Relaxed structures: GaAl5N6

In GaAl5N6, one N atom in 18 (site 1 of 3) was replaced by C or As. All runs used one cell of 36 atoms, in which the atoms and the lattice relaxed.

C substituting for N (site 1 of 3) in GaAl5N6 (P31m), 1 in 18, spin-polarized, relaxed in PBE (VASP):
36
Lattice="-0.011 -5.4846 5.0694 4.7109 2.7199 5.0349 -4.7553 2.7328 5.0694" pbc="T T T"
Ga 0.006 0.004 0.011
N -0.01 -0.006 3.068
Al 1.526 -2.701 5.077
Ga -0.023 -0.013 5.061
Al 3.141 -0.022 5.061
Al -1.577 2.672 5.077
Al 1.551 2.731 5.061
N -0.031 -3.605 5.686
N -1.642 -0.948 5.692
N 1.589 -0.921 5.675
N -3.138 1.775 5.686
N -0.003 1.837 5.675
N 3.093 1.786 5.652
Al -0.032 -3.655 7.599
Al -1.611 -0.93 7.62
Al 1.564 -0.931 7.582
Al -3.181 1.8 7.599
Al -0.024 1.82 7.582
Al 3.114 1.798 7.568
N -0.009 -0.005 8.099
N -1.61 -2.757 8.215
N 1.534 -2.747 8.214
N -3.192 -0.016 8.215
N 3.132 -0.018 8.183
N -1.612 2.702 8.214
N 1.55 2.722 8.183
Ga -0.021 -0.012 10.082
Al 3.115 -0.02 10.102
Al 1.54 2.708 10.102
N 1.606 -0.957 10.727
C -1.622 -0.936 10.69
N -0.026 1.869 10.727
Al 1.535 -0.949 12.633
Al -0.055 1.804 12.633
Al -1.674 -0.966 12.716
N -0.061 -0.035 13.18

As substituting for N (site 1 of 3) in GaAl5N6 (P31m), 1 in 18, relaxed in PBE (VASP):
36
Lattice="0.0102 -5.5237 5.1457 4.7811 2.7604 5.1536 -4.7786 2.7707 5.1457" pbc="T T T"
N 0.009 0.005 3.093
Al 1.378 -2.616 5.009
Al -1.577 2.502 5.009
Ga -0.002 -0.001 5.131
Al 3.191 -0.052 5.203
Al 1.551 2.79 5.203
N 3.148 1.818 5.74
N -0.042 -3.598 5.772
N -1.638 -0.946 5.769
N 1.591 -0.909 5.78
N -3.137 1.763 5.772
N 0.009 1.833 5.78
Al 0.034 -3.66 7.689
Al -1.6 -0.924 7.746
Al 1.609 -0.943 7.703
Al 3.181 1.837 7.693
Al -3.152 1.859 7.689
Al -0.012 1.865 7.703
N 0.039 0.022 8.206
N -1.579 -2.808 8.27
N -3.222 0.036 8.27
N 3.19 -0.001 8.325
N 1.594 2.763 8.325
N 1.553 -2.728 8.449
N -1.586 2.709 8.449
Ga 0.208 0.12 10.173
Ga -4.703 -2.715 10.346
Al 3.183 0.005 10.286
Al 1.596 2.754 10.286
N 1.695 -0.93 10.935
N 0.042 1.932 10.935
As -1.61 -0.929 11.006
Al 1.598 -0.921 12.849
Al 0.002 1.845 12.849
Al -1.583 -0.914 13.307
N 0.065 0.037 13.533
